Relaxed structures: Ga3Se2S

In Ga3Se2S, every Ga atom was replaced by Al or In. Each began in the structure of Ga3Se2S, and the atoms and the lattice relaxed within its symmetry.

Ga3Se2S (P3m1), relaxed in rev-vdW-DF2 (VASP):
{"group": "P3m1", "cell": {"a": 3.73, "c": 23.708}, "sites": [["Ga", "1a", 0, 0, 0.0549], ["Ga", "1a", 0, 0, 0.9517], ["Ga", "1b", "1/3", "2/3", 0.6116], ["Ga", "1b", "1/3", "2/3", 0.7149], ["Ga", "1c", "2/3", "1/3", 0.2821], ["Ga", "1c", "2/3", "1/3", 0.3858], ["S", "1b", "1/3", "2/3", 0.2386], ["S", "1b", "1/3", "2/3", 0.4293], ["Se", "1a", 0, 0, 0.5607], ["Se", "1a", 0, 0, 0.7657], ["Se", "1c", "2/3", "1/3", 0.1057], ["Se", "1c", "2/3", "1/3", 0.9008]]}

Ga3Se2S (P3m1), relaxed in LDA (GPAW):
{"group": "P3m1", "cell": {"a": 3.672, "c": 23.213}, "sites": [["Ga", "1a", 0, 0, 0.0555], ["Ga", "1a", 0, 0, 0.9516], ["Ga", "1b", "1/3", "2/3", 0.6111], ["Ga", "1b", "1/3", "2/3", 0.715], ["Ga", "1c", "2/3", "1/3", 0.2818], ["Ga", "1c", "2/3", "1/3", 0.3861], ["S", "1b", "1/3", "2/3", 0.2372], ["S", "1b", "1/3", "2/3", 0.4306], ["Se", "1a", 0, 0, 0.5596], ["Se", "1a", 0, 0, 0.7665], ["Se", "1c", "2/3", "1/3", 0.1069], ["Se", "1c", "2/3", "1/3", 0.9]]}

Ga3Se2S (P3m1), relaxed in HSE06+D3(BJ) (VASP):
{"group": "P3m1", "cell": {"a": 3.668, "c": 23.198}, "sites": [["Ga", "1a", 0, 0, 0.0559], ["Ga", "1a", 0, 0, 0.9513], ["Ga", "1b", "1/3", "2/3", 0.6111], ["Ga", "1b", "1/3", "2/3", 0.7157], ["Ga", "1c", "2/3", "1/3", 0.281], ["Ga", "1c", "2/3", "1/3", 0.3861], ["S", "1b", "1/3", "2/3", 0.2373], ["S", "1b", "1/3", "2/3", 0.4298], ["Se", "1a", 0, 0, 0.5601], ["Se", "1a", 0, 0, 0.7667], ["Se", "1c", "2/3", "1/3", 0.1068], ["Se", "1c", "2/3", "1/3", 0.9002]]}

Al3Se2S (P3m1), relaxed in rev-vdW-DF2 (VASP):
{"group": "P3m1", "cell": {"a": 3.699, "c": 24.246}, "sites": [["Al", "1a", 0, 0, 0.057], ["Al", "1a", 0, 0, 0.9505], ["Al", "1b", "1/3", "2/3", 0.61], ["Al", "1b", "1/3", "2/3", 0.7164], ["Al", "1c", "2/3", "1/3", 0.2802], ["Al", "1c", "2/3", "1/3", 0.3868], ["S", "1b", "1/3", "2/3", 0.2388], ["S", "1b", "1/3", "2/3", 0.4283], ["Se", "1a", 0, 0, 0.5605], ["Se", "1a", 0, 0, 0.7659], ["Se", "1c", "2/3", "1/3", 0.1064], ["Se", "1c", "2/3", "1/3", 0.9011]]}

Al3Se2S (P3m1), relaxed in LDA (GPAW):
{"group": "P3m1", "cell": {"a": 3.64, "c": 23.892}, "sites": [["Al", "1a", 0, 0, 0.0574], ["Al", "1a", 0, 0, 0.9502], ["Al", "1b", "1/3", "2/3", 0.6096], ["Al", "1b", "1/3", "2/3", 0.7168], ["Al", "1c", "2/3", "1/3", 0.2798], ["Al", "1c", "2/3", "1/3", 0.3871], ["S", "1b", "1/3", "2/3", 0.2376], ["S", "1b", "1/3", "2/3", 0.4294], ["Se", "1a", 0, 0, 0.5597], ["Se", "1a", 0, 0, 0.7668], ["Se", "1c", "2/3", "1/3", 0.1073], ["Se", "1c", "2/3", "1/3", 0.9002]]}

Al3Se2S (P3m1), relaxed in HSE06+D3(BJ) (VASP):
{"group": "P3m1", "cell": {"a": 3.64, "c": 23.758}, "sites": [["Al", "1a", 0, 0, 0.0571], ["Al", "1a", 0, 0, 0.9497], ["Al", "1b", "1/3", "2/3", 0.61], ["Al", "1b", "1/3", "2/3", 0.7174], ["Al", "1c", "2/3", "1/3", 0.2796], ["Al", "1c", "2/3", "1/3", 0.3873], ["S", "1b", "1/3", "2/3", 0.2378], ["S", "1b", "1/3", "2/3", 0.4291], ["Se", "1a", 0, 0, 0.5604], ["Se", "1a", 0, 0, 0.7669], ["Se", "1c", "2/3", "1/3", 0.1066], ["Se", "1c", "2/3", "1/3", 0.9001]]}

In3Se2S (P3m1), relaxed in rev-vdW-DF2 (VASP):
{"group": "P3m1", "cell": {"a": 4.006, "c": 24.806}, "sites": [["In", "1a", 0, 0, 0.0602], ["In", "1a", 0, 0, 0.9472], ["In", "1b", "1/3", "2/3", 0.6068], ["In", "1b", "1/3", "2/3", 0.7197], ["In", "1c", "2/3", "1/3", 0.2769], ["In", "1c", "2/3", "1/3", 0.3903], ["S", "1b", "1/3", "2/3", 0.2315], ["S", "1b", "1/3", "2/3", 0.4357], ["Se", "1a", 0, 0, 0.5538], ["Se", "1a", 0, 0, 0.7727], ["Se", "1c", "2/3", "1/3", 0.113], ["Se", "1c", "2/3", "1/3", 0.8941]]}

In3Se2S (P3m1), relaxed in LDA (GPAW):
{"group": "P3m1", "cell": {"a": 3.917, "c": 24.073}, "sites": [["In", "1a", 0, 0, 0.0604], ["In", "1a", 0, 0, 0.947], ["In", "1b", "1/3", "2/3", 0.6065], ["In", "1b", "1/3", "2/3", 0.7199], ["In", "1c", "2/3", "1/3", 0.2766], ["In", "1c", "2/3", "1/3", 0.3906], ["S", "1b", "1/3", "2/3", 0.2304], ["S", "1b", "1/3", "2/3", 0.4369], ["Se", "1a", 0, 0, 0.5527], ["Se", "1a", 0, 0, 0.7737], ["Se", "1c", "2/3", "1/3", 0.114], ["Se", "1c", "2/3", "1/3", 0.8931]]}

In3Se2S (P3m1), relaxed in HSE06+D3(BJ) (VASP):
{"group": "P3m1", "cell": {"a": 3.932, "c": 24.313}, "sites": [["In", "1a", 0, 0, 0.0602], ["In", "1a", 0, 0, 0.9467], ["In", "1b", "1/3", "2/3", 0.6069], ["In", "1b", "1/3", "2/3", 0.7204], ["In", "1c", "2/3", "1/3", 0.2764], ["In", "1c", "2/3", "1/3", 0.3904], ["S", "1b", "1/3", "2/3", 0.231], ["S", "1b", "1/3", "2/3", 0.4359], ["Se", "1a", 0, 0, 0.5539], ["Se", "1a", 0, 0, 0.7734], ["Se", "1c", "2/3", "1/3", 0.1131], ["Se", "1c", "2/3", "1/3", 0.8936]]}

Al3Se2S (P3m1), held on the lattice of Ga3Se2S, relaxed in r2SCAN+D3(BJ) (VASP):
{"group": "P3m1", "cell": {"a": 3.696, "c": 23.758}, "sites": [["Al", "1a", 0, 0, 0.0578], ["Al", "1a", 0, 0, 0.9499], ["Al", "1b", "1/3", "2/3", 0.6092], ["Al", "1b", "1/3", "2/3", 0.7171], ["Al", "1c", "2/3", "1/3", 0.2795], ["Al", "1c", "2/3", "1/3", 0.3875], ["S", "1b", "1/3", "2/3", 0.2388], ["S", "1b", "1/3", "2/3", 0.4282], ["Se", "1a", 0, 0, 0.5606], ["Se", "1a", 0, 0, 0.7657], ["Se", "1c", "2/3", "1/3", 0.1064], ["Se", "1c", "2/3", "1/3", 0.9013]]}

Al3Se2S (P3m1), held on the lattice of Ga3Se2S, relaxed in rev-vdW-DF2 (VASP):
{"group": "P3m1", "cell": {"a": 3.73, "c": 23.708}, "sites": [["Al", "1a", 0, 0, 0.0582], ["Al", "1a", 0, 0, 0.9497], ["Al", "1b", "1/3", "2/3", 0.6089], ["Al", "1b", "1/3", "2/3", 0.7174], ["Al", "1c", "2/3", "1/3", 0.2792], ["Al", "1c", "2/3", "1/3", 0.3878], ["S", "1b", "1/3", "2/3", 0.2377], ["S", "1b", "1/3", "2/3", 0.4293], ["Se", "1a", 0, 0, 0.5592], ["Se", "1a", 0, 0, 0.7671], ["Se", "1c", "2/3", "1/3", 0.1078], ["Se", "1c", "2/3", "1/3", 0.8999]]}

Al3Se2S (P3m1), held on the lattice of Ga3Se2S, relaxed in LDA (GPAW):
{"group": "P3m1", "cell": {"a": 3.672, "c": 23.216}, "sites": [["Al", "1a", 0, 0, 0.0588], ["Al", "1a", 0, 0, 0.949], ["Al", "1b", "1/3", "2/3", 0.6083], ["Al", "1b", "1/3", "2/3", 0.718], ["Al", "1c", "2/3", "1/3", 0.2785], ["Al", "1c", "2/3", "1/3", 0.3883], ["S", "1b", "1/3", "2/3", 0.236], ["S", "1b", "1/3", "2/3", 0.4309], ["Se", "1a", 0, 0, 0.5578], ["Se", "1a", 0, 0, 0.7686], ["Se", "1c", "2/3", "1/3", 0.1093], ["Se", "1c", "2/3", "1/3", 0.8985]]}

Al3Se2S (P3m1), held on the lattice of Ga3Se2S, relaxed in HSE06+D3(BJ) (VASP) (doubtful: a control may not isolate what it is meant to, or may not be quite as described):
{"group": "P3m1", "cell": {"a": 3.686, "c": 23.677}, "sites": [["Al", "1a", 0, 0, 0.0574], ["Al", "1a", 0, 0, 0.9496], ["Al", "1b", "1/3", "2/3", 0.6097], ["Al", "1b", "1/3", "2/3", 0.7175], ["Al", "1c", "2/3", "1/3", 0.2793], ["Al", "1c", "2/3", "1/3", 0.3874], ["S", "1b", "1/3", "2/3", 0.2384], ["S", "1b", "1/3", "2/3", 0.4284], ["Se", "1a", 0, 0, 0.5609], ["Se", "1a", 0, 0, 0.7663], ["Se", "1c", "2/3", "1/3", 0.1062], ["Se", "1c", "2/3", "1/3", 0.9008]]}
